Relaxed structures: PbSnS2

One point defect at a time was put into PbSnS2: Sn-on-S antisite (1-fold site); S vacancy (5-fold site); Sn-on-S antisite (5-fold site). The perfect cell has 24 atoms. Its lattice was held, and the atoms relaxed.

A neutral S vacancy (5-fold site) in PbSnS2 (Amm2), 24-atom cell, relaxed in r2SCAN+rVV10 (our DFT code):
{"group": "Imm2", "cell": {"a": 8.291, "b": 12.304, "c": 11.641}, "sites": [["Pb", "2a", 0, 0, 0.1604], ["Pb", "2b", 0, 0.5, 0.6151], ["Pb", "4d", 0, 0.1654, 0.6191], ["Pb", "4d", 0, 0.3356, 0.1198], ["S", "2b", 0, 0.5, 0.8505], ["S", "4c", 0.2475, 0, 0.6576], ["S", "4d", 0, 0.1692, 0.8578], ["S", "4d", 0, 0.3291, 0.3546], ["S", "8e", 0.2493, 0.3318, 0.6478], ["Sn", "4c", 0.2395, 0, 0.8764], ["Sn", "8e", 0.2471, 0.166, 0.3634]]}

A neutral S vacancy (5-fold site) in PbSnS2 (Amm2), 24-atom cell, relaxed in rVV10 (our DFT code):
{"group": "Imm2", "cell": {"a": 8.482, "b": 12.505, "c": 11.808}, "sites": [["Pb", "2a", 0, 0, 0.8403], ["Pb", "2b", 0, 0.5, 0.3823], ["Pb", "4d", 0, 0.1661, 0.3789], ["Pb", "4d", 0, 0.3358, 0.8783], ["S", "2b", 0, 0.5, 0.1464], ["S", "4c", 0.2473, 0, 0.3467], ["S", "4d", 0, 0.1685, 0.1407], ["S", "4d", 0, 0.3287, 0.643], ["S", "8e", 0.2499, 0.1674, 0.8543], ["Sn", "4c", 0.2393, 0, 0.125], ["Sn", "8e", 0.2467, 0.1657, 0.6368]]}

A neutral S vacancy (5-fold site) in PbSnS2 (Amm2), 24-atom cell, relaxed in LDA (CP2K):
{"group": "Imm2", "cell": {"a": 8.158, "b": 12.12, "c": 11.3}, "sites": [["Pb", "2a", 0, 0, 0.8448], ["Pb", "2b", 0, 0.5, 0.3843], ["Pb", "4d", 0, 0.1656, 0.3803], ["Pb", "4d", 0, 0.3359, 0.8805], ["S", "2b", 0, 0.5, 0.1461], ["S", "4c", 0.2473, 0, 0.3463], ["S", "4d", 0, 0.1699, 0.1396], ["S", "4d", 0, 0.3303, 0.6431], ["S", "8e", 0.25, 0.3323, 0.3561], ["Sn", "4c", 0.2405, 0, 0.1209], ["Sn", "8e", 0.2459, 0.1652, 0.6344]]}

A neutral Sn-on-S antisite (5-fold site) in PbSnS2 (Amm2), 24-atom cell, relaxed in r2SCAN+rVV10 (our DFT code):
{"group": "Imm2", "cell": {"a": 8.291, "b": 12.304, "c": 11.641}, "sites": [["Pb", "2a", 0, 0, 0.1296], ["Pb", "2b", 0, 0.5, 0.6142], ["Pb", "4d", 0, 0.1611, 0.619], ["Pb", "4d", 0, 0.3347, 0.1168], ["S", "2b", 0, 0.5, 0.8523], ["S", "4c", 0.2487, 0.5, 0.1606], ["S", "4d", 0, 0.1596, 0.8671], ["S", "4d", 0, 0.3278, 0.3555], ["S", "8e", 0.2482, 0.3305, 0.6442], ["Sn", "2a", 0, 0, 0.3962], ["Sn", "4c", 0.2442, 0, 0.8767], ["Sn", "8e", 0.2447, 0.3286, 0.8599]]}

A neutral Sn-on-S antisite (5-fold site) in PbSnS2 (Amm2), 24-atom cell, relaxed in rVV10 (our DFT code):
{"group": "Imm2", "cell": {"a": 8.482, "b": 12.505, "c": 11.808}, "sites": [["Pb", "2a", 0, 0, 0.8709], ["Pb", "2b", 0, 0.5, 0.3802], ["Pb", "4d", 0, 0.1627, 0.3799], ["Pb", "4d", 0, 0.3358, 0.8821], ["S", "2b", 0, 0.5, 0.1444], ["S", "4c", 0.2499, 0.5, 0.8419], ["S", "4d", 0, 0.1627, 0.1316], ["S", "4d", 0, 0.3304, 0.6428], ["S", "8e", 0.2493, 0.3305, 0.3588], ["Sn", "2a", 0, 0, 0.6009], ["Sn", "4c", 0.2479, 0, 0.1239], ["Sn", "8e", 0.2444, 0.3251, 0.141]]}

A neutral Sn-on-S antisite (5-fold site) in PbSnS2 (Amm2), 24-atom cell, relaxed in LDA (CP2K):
{"group": "Imm2", "cell": {"a": 8.158, "b": 12.12, "c": 11.3}, "sites": [["Pb", "2a", 0, 0, 0.8724], ["Pb", "2b", 0, 0.5, 0.3854], ["Pb", "4d", 0, 0.1624, 0.3795], ["Pb", "4d", 0, 0.3348, 0.8842], ["S", "2b", 0, 0.5, 0.1452], ["S", "4c", 0.2494, 0.5, 0.8429], ["S", "4d", 0, 0.1612, 0.1306], ["S", "4d", 0, 0.3293, 0.6429], ["S", "8e", 0.2485, 0.3309, 0.3595], ["Sn", "2a", 0, 0, 0.6035], ["Sn", "4c", 0.2482, 0, 0.1213], ["Sn", "8e", 0.2438, 0.3287, 0.1381]]}
